Relaxed structures: SiO2

Biaxial strain was applied to SiO2 in the (0001) plane. Positive strain is tensile. The atoms and the rest of the lattice relaxed, so that the only stress is the imposed one.

SiO2 (P3221), -0.5% biaxial strain in the (0001) plane, relaxed in PBEsol (Quantum ESPRESSO):
{"group": "P3_221", "cell": {"a": 4.923, "c": 5.447}, "sites": [["O", "6c", 0.1413, 0.7297, 0.5502], ["Si", "3a", 0, 0.4685, "1/3"]]}

SiO2 (P3221), +0.5% biaxial strain in the (0001) plane, relaxed in PBEsol (Quantum ESPRESSO):
{"group": "P3_221", "cell": {"a": 4.973, "c": 5.437}, "sites": [["O", "6c", 0.1485, 0.7353, 0.5463], ["Si", "3a", 0, 0.4716, "1/3"]]}

SiO2 (P3221), +1% biaxial strain in the (0001) plane, other dimensions held, relaxed in PBEsol (Quantum ESPRESSO):
{"group": "P3_221", "cell": {"a": 4.998, "c": 5.441}, "sites": [["O", "6c", 0.1528, 0.7388, 0.5436], ["Si", "3a", 0, 0.4735, "1/3"]]}
